Relaxed structures: Ba2MgSi2O7

In Ba2MgSi2O7, one Si atom in 8 was replaced by Fe or Sn. All runs used one cell of 48 atoms, in which the atoms and the lattice relaxed.

Ba2MgSi2O7 (C2/c), relaxed in HSE06:
{"group": "C2/c", "cell": {"a": 8.432, "b": 10.755, "c": 8.469, "beta": 110.67}, "sites": [["Ba", "8f", 0.227, 0.0421, 0.475], ["Mg", "4e", 0, 0.2579, 0.75], ["O", "4e", 0, 0.3342, 0.25], ["O", "8f", 0.0285, 0.3515, 0.9552], ["O", "8f", 0.1096, 0.1337, 0.1319], ["O", "8f", 0.1994, 0.1571, 0.7687], ["Si", "8f", 0.1138, 0.2831, 0.1365]]}

Ba2MgSi2O7 (C2/c), relaxed in PBEsol:
{"group": "C2/c", "cell": {"a": 8.404, "b": 10.665, "c": 8.449, "beta": 110.98}, "sites": [["Ba", "8f", 0.2266, 0.0431, 0.4748], ["Mg", "4e", 0, 0.2586, 0.75], ["O", "4e", 0, 0.3369, 0.25], ["O", "8f", 0.0281, 0.3547, 0.9541], ["O", "8f", 0.1105, 0.1327, 0.1322], ["O", "8f", 0.1971, 0.1543, 0.7664], ["Si", "8f", 0.1145, 0.2843, 0.1366]]}

Ba2MgSi2O7 (C2/c), relaxed in r2SCAN:
{"group": "C2/c", "cell": {"a": 8.429, "b": 10.739, "c": 8.462, "beta": 110.77}, "sites": [["Ba", "8f", 0.2264, 0.0436, 0.4742], ["Mg", "4e", 0, 0.2583, 0.75], ["O", "4e", 0, 0.3343, 0.25], ["O", "8f", 0.0292, 0.3524, 0.9551], ["O", "8f", 0.1105, 0.1337, 0.1319], ["O", "8f", 0.1983, 0.1567, 0.7673], ["Si", "8f", 0.1145, 0.2835, 0.1367]]}

Ba2MgSi2O7 (C2/c), relaxed in HISS:
{"group": "C2/c", "cell": {"a": 8.401, "b": 10.716, "c": 8.439, "beta": 110.7}, "sites": [["Ba", "8f", 0.2265, 0.0425, 0.4747], ["Mg", "4e", 0, 0.2582, 0.75], ["O", "4e", 0, 0.3335, 0.25], ["O", "8f", 0.0291, 0.3514, 0.9558], ["O", "8f", 0.1099, 0.1342, 0.1321], ["O", "8f", 0.1994, 0.1574, 0.7683], ["Si", "8f", 0.1139, 0.2833, 0.1368]]}

Fe substituting for Si in Ba2MgSi2O7 (C2/c), 1 in 8, spin-polarized, relaxed in HSE06:
48
Lattice="8.463 0.0161 -0.0314 -1.2174 -5.4006 -7.9457 -1.1969 5.3866 -7.9393" pbc="T T T"
O 4.033 -1.441 -12.995
O 0.792 -1.558 -12.37
Ba 6.558 -0.463 -12.093
Ba 2.564 0.484 -11.752
O -0.057 1.596 -11.571
Fe 0.983 -2.383 -10.854
O 5.075 1.437 -10.874
Si 5.083 3.045 -10.838
O 2.323 -1.535 -10.1
O 6.381 3.701 -10.111
Mg 3.873 -2.759 -9.951
Mg -0.444 2.607 -9.938
O 3.785 3.596 -9.94
O 5.484 -1.687 -9.823
O 1.18 3.708 -9.801
O -0.372 -1.796 -9.706
O 6.707 -3.941 -8.951
Si 6.73 -2.328 -8.983
O 2.487 1.466 -8.98
Si 2.473 3.069 -9.046
O 3.361 -3.753 -8.348
O -0.843 1.619 -8.297
Ba 5.01 0.44 -8.168
Ba 0.733 -4.967 -8.116
Ba 1.013 -0.445 -7.77
Ba 5.256 4.948 -7.757
O 2.644 3.818 -7.614
O 6.779 -1.586 -7.536
Si 3.522 -3.048 -6.893
O 3.511 -1.44 -6.9
Si -0.659 2.342 -6.854
O -0.682 3.95 -6.88
O 4.806 -3.703 -6.134
O 0.643 1.705 -6.117
O 2.209 -3.606 -6.014
Mg 6.45 -2.642 -5.956
O 6.519 1.798 -5.968
Mg 2.292 2.749 -6.028
O 3.928 1.701 -5.85
O -0.375 -3.731 -5.783
Si 0.931 -3.067 -5.073
Si 5.209 2.354 -5.085
O 0.951 -1.461 -5.04
O 6.079 -1.623 -4.341
Ba 3.505 -0.488 -4.241
Ba -0.523 0.414 -3.81
O 5.348 1.619 -3.641
O 1.918 1.335 -3.105

Fe substituting for Si in Ba2MgSi2O7 (C2/c), 1 in 8, spin-polarized, relaxed in PBEsol:
48
Lattice="8.4268 0.0183 -0.0553 -1.1911 -5.3514 -7.902 -1.1677 5.3425 -7.8995" pbc="T T T"
O 4.045 -1.412 -12.94
O 0.836 -1.497 -12.312
Ba 6.581 -0.471 -12.062
Ba 2.586 0.495 -11.704
O -0.021 1.552 -11.508
Fe 1.021 -2.345 -10.795
O 5.098 1.417 -10.838
Si 5.102 3.035 -10.8
O 6.398 3.704 -10.061
O 2.348 -1.473 -10.031
Mg 3.879 -2.735 -9.918
Mg -0.41 2.58 -9.889
O 3.801 3.597 -9.898
O 5.487 -1.642 -9.818
O 1.193 3.715 -9.779
O -0.322 -1.772 -9.639
Si 6.72 -2.3 -8.956
Si 2.481 3.063 -9.009
O 6.688 -3.922 -8.933
O 2.49 1.449 -8.944
O 3.362 -3.748 -8.332
O -0.815 1.572 -8.264
Ba 0.748 -4.901 -8.091
Ba 5.009 0.455 -8.149
Ba 1.041 -0.448 -7.727
Ba 5.257 4.894 -7.734
O 2.652 3.826 -7.574
O 6.769 -1.539 -7.511
Si 3.533 -3.03 -6.874
O 3.525 -1.412 -6.879
Si -0.634 2.311 -6.82
O -0.653 3.929 -6.844
O 4.815 -3.699 -6.108
O 0.664 1.664 -6.062
O 2.217 -3.598 -5.994
O 6.499 1.757 -5.965
Mg 2.293 2.741 -5.999
Mg 6.438 -2.612 -5.942
O 3.909 1.66 -5.853
O -0.368 -3.729 -5.773
Si 0.935 -3.05 -5.051
Si 5.188 2.324 -5.077
O 0.953 -1.435 -5.02
O 6.063 -1.572 -4.343
Ba 3.497 -0.483 -4.227
Ba -0.51 0.425 -3.785
O 5.33 1.57 -3.633
O 1.914 1.32 -3.095

Fe substituting for Si in Ba2MgSi2O7 (C2/c), 1 in 8, spin-polarized, relaxed in r2SCAN:
48
Lattice="8.4579 0.0143 -0.039 -1.2084 -5.3909 -7.9277 -1.1902 5.3807 -7.9235" pbc="T T T"
O 4.033 -1.437 -12.968
O 0.815 -1.535 -12.354
Ba 6.577 -0.485 -12.082
Ba 2.576 0.505 -11.724
O -0.053 1.587 -11.545
O 5.095 1.435 -10.859
Fe 1.001 -2.372 -10.831
Si 5.098 3.045 -10.82
O 2.333 -1.516 -10.056
O 6.391 3.7 -10.08
Mg 3.871 -2.76 -9.933
Mg -0.436 2.599 -9.916
O 3.79 3.59 -9.927
O 5.475 -1.679 -9.813
O 1.184 3.708 -9.797
O -0.377 -1.784 -9.706
O 6.701 -3.936 -8.954
Si 6.724 -2.321 -8.977
O 2.484 1.465 -8.965
Si 2.474 3.071 -9.033
O 3.365 -3.76 -8.335
O -0.83 1.607 -8.279
Ba 5.009 0.458 -8.163
Ba 0.74 -4.938 -8.117
Ba 1.02 -0.459 -7.745
Ba 5.262 4.923 -7.741
O 2.645 3.824 -7.602
O 6.789 -1.58 -7.529
Si 3.535 -3.047 -6.883
O 3.524 -1.438 -6.896
O -0.67 3.946 -6.866
Si -0.652 2.335 -6.837
O 4.821 -3.699 -6.123
O 0.647 1.701 -6.086
O 2.222 -3.599 -5.996
O 6.512 1.795 -5.964
Mg 2.292 2.752 -6.02
Mg 6.46 -2.636 -5.95
O 3.919 1.695 -5.851
O -0.367 -3.732 -5.786
Si 0.933 -3.066 -5.063
Si 5.199 2.347 -5.08
O 0.948 -1.459 -5.03
O 6.092 -1.612 -4.339
Ba 3.505 -0.502 -4.237
Ba -0.52 0.434 -3.789
O 5.337 1.606 -3.636
O 1.931 1.324 -3.085

Sn substituting for Si in Ba2MgSi2O7 (C2/c), 1 in 8, relaxed in HSE06:
48
Lattice="8.4807 -0.0097 -0.002 -1.2313 -5.4238 -7.9712 -1.2436 5.4476 -7.9854" pbc="T T T"
O 3.975 -1.433 -13.035
O 0.621 -1.44 -12.563
Ba 6.5 -0.428 -12.159
Ba 2.53 0.52 -11.796
O -0.131 1.651 -11.628
Sn 0.942 -2.446 -10.946
O 5.041 1.46 -10.921
Si 5.058 3.065 -10.883
O 2.402 -1.541 -10.067
O 6.337 3.716 -10.115
Mg -0.512 2.623 -9.973
O 3.73 3.611 -10.032
Mg 3.9 -2.779 -9.925
O -0.461 -1.662 -9.803
O 5.455 -1.654 -9.794
O 1.139 3.667 -9.834
Si 2.454 3.074 -9.099
O 6.714 -3.911 -8.996
Si 6.715 -2.3 -8.993
O 2.498 1.474 -8.98
O 3.389 -3.793 -8.331
O -0.895 1.627 -8.329
Ba 4.975 0.441 -8.181
Ba 0.752 -5.049 -8.146
Ba 1.01 -0.419 -7.754
Ba 5.232 5.01 -7.786
O 2.651 3.86 -7.69
O 6.819 -1.59 -7.536
Si 3.54 -3.067 -6.885
O 3.529 -1.459 -6.898
Si -0.734 2.368 -6.892
O -0.758 3.976 -6.946
O 4.83 -3.714 -6.123
O 0.57 1.746 -6.132
Mg 2.223 2.829 -6.116
O 2.236 -3.621 -5.996
Mg 6.487 -2.662 -5.965
O 6.441 1.81 -5.996
O -0.361 -3.74 -5.831
O 3.83 1.749 -5.775
Si 0.934 -3.08 -5.091
O 0.944 -1.472 -5.073
Si 5.16 2.384 -5.075
O 6.143 -1.647 -4.339
Ba 3.515 -0.54 -4.225
Ba -0.536 0.387 -3.825
O 5.338 1.657 -3.628
O 1.968 1.08 -2.906

Sn substituting for Si in Ba2MgSi2O7 (C2/c), 1 in 8, relaxed in r2SCAN:
48
Lattice="8.4791 -0.012 -0.0125 -1.2196 -5.4053 -7.9501 -1.2349 5.4395 -7.9709" pbc="T T T"
O 3.978 -1.423 -13.008
O 0.648 -1.404 -12.549
Ba 6.513 -0.443 -12.144
Ba 2.542 0.548 -11.766
O -0.122 1.643 -11.602
Sn 0.97 -2.431 -10.933
O 5.065 1.459 -10.902
Si 5.079 3.067 -10.867
O 6.356 3.72 -10.093
O 2.423 -1.518 -10.028
Mg -0.499 2.62 -9.951
O 3.746 3.61 -10.017
Mg 3.912 -2.772 -9.902
O -0.456 -1.651 -9.798
O 5.462 -1.64 -9.79
O 1.146 3.674 -9.829
Si 2.46 3.081 -9.088
O 6.72 -3.902 -8.99
Si 6.723 -2.287 -8.988
O 2.496 1.478 -8.967
O 3.398 -3.795 -8.319
O -0.878 1.619 -8.312
Ba 4.98 0.461 -8.176
Ba 0.761 -5.013 -8.127
Ba 5.242 4.983 -7.776
Ba 1.022 -0.431 -7.735
O 2.656 3.866 -7.678
O 6.832 -1.573 -7.532
Si 3.553 -3.064 -6.873
O 3.544 -1.453 -6.896
Si -0.725 2.359 -6.873
O -0.744 3.969 -6.927
O 4.846 -3.706 -6.109
O 0.581 1.74 -6.107
Mg 2.228 2.828 -6.112
O 2.245 -3.608 -5.98
Mg 6.498 -2.65 -5.963
O 6.442 1.801 -5.987
O -0.356 -3.733 -5.825
O 3.827 1.737 -5.783
Si 0.936 -3.074 -5.077
O 0.946 -1.462 -5.057
Si 5.154 2.373 -5.073
O 6.156 -1.636 -4.338
Ba 3.521 -0.557 -4.226
Ba -0.534 0.412 -3.809
O 5.325 1.643 -3.625
O 1.974 1.069 -2.897
